Computed properties of RbKSc2S4 (P-6m2)

The starting structure is a calculated one from the Open Quantum Materials Database.

How was it computed?
We optimised the atoms and lattice with plane-wave r2SCAN in our DFT code, keeping the symmetry. We then ran the hybrid HSE06 (Quantum ESPRESSO) on the result. For comparison we relaxed it with PBEsol (our DFT code).

Computing times, on virtual CPUs of a shared AMD EPYC server
Method | k-points | One run
r2SCAN (our DFT code) | 8×8×2 | 34 s on 1 CPU
PBEsol (our DFT code) | 8×8×2 | 18 s on 1 CPU
TPSS (Quantum ESPRESSO) | 8×8×2 | not given
HLE17 (VASP) | 8×8×2 | not given
HSE06 (Quantum ESPRESSO) | 4×4×1 | not given
DSH (VASP) | 4×4×1 | not given
RPA@r2SCAN (VASP) | n/a | not given
HSE06+BSE (VASP) | 9×9×2 | not given
One run is the wall time to compute the 8-atom cell from scratch, at fixed geometry with those k-points, plus any analysis of its bands, orbitals and charges, which differs between methods. One run of DSH (VASP) leaves out the run for its permittivity. The time of a method with +BSE in its name includes its semilocal bands and screening, but not the run whose gap it borrows. The RPA's time for a cell covers about twenty starts of its program, on the primitive cell and several k-meshes, which count as one run.

The formation energy's elemental references include the S8 molecule.

Where are the atoms?
The crystal is hexagonal (P-6m2). Its primitive cell in JSON:
{"lattice_angstrom": [[3.8342, 0.0, 0.0], [-1.9171, 3.3205, 0.0], [0.0, 0.0, 14.8587]], "species": ["S", "S", "S", "S", "K", "Sc", "Sc", "Rb"], "fractional": [[0.0, 0.0, 0.3498], [0.0, 0.0, 0.6502], [0.3333, 0.6667, 0.1617], [0.3333, 0.6667, 0.8383], [0.3333, 0.6667, 0.5], [0.6667, 0.3333, 0.2557], [0.6667, 0.3333, 0.7443], [0.0, 0.0, 0.0]]}

What does the calculation predict?
Band gap (eV): r2SCAN gives 2.16, HSE06 gives 2.83, PBEsol gives 1.66
Formation energy (eV/atom): r2SCAN gives −2.042, PBEsol gives −1.805
Volume per atom (Å³): r2SCAN gives 23.65, PBEsol gives 22.84
Mean static permittivity: r2SCAN gives 13.0, PBEsol gives 14.2
Bulk modulus (GPa): PBEsol gives 52

In r2SCAN the gap is indirect; the valence edge is mainly S p; the conduction edge is mainly Sc d. The hybrid DSH in the program VASP disagrees on the band gap, giving 3.69 eV. Excitons were added by the Bethe-Salpeter equation (HSE06+BSE, in VASP), on r2SCAN bands moved rigidly to the gap of HSE06. In tests, such excitons' binding energies lay 10 to 90% above those of published calculations. The ions are held still. In a polar crystal their screening weakens the real binding, at times severalfold if it is well under 1 eV. The equation's k-mesh and limited bands can put its refractive index 5% off, or 10% near the absorption edge. HSE06's gap is often 1 to 3 eV too narrow in a wide-gap crystal, and about 1 eV in a thin film, which puts the excitons too low by as much, and an index up to 15% too high. In HSE06+BSE, the lowest direct exciton's binding energy is 0.59 eV, the lowest bright exciton's energy is 3.04 eV and the mean refractive index at 589 nm is 2.63. The binding energy counts from the smallest direct gap, and that exciton is dark or weak.

What is known of its stability?
At 0 K, r2SCAN finds no imaginary vibration at the zone centre. The RPA's numerical error is about 5 meV per atom in a crystal with a clear gap and 15 in one without, or at times three times that, so it doesn't resolve smaller differences. In RPA@r2SCAN (VASP), at the r2SCAN geometry, this crystal's formation energy from the elements is −2.089 eV/atom.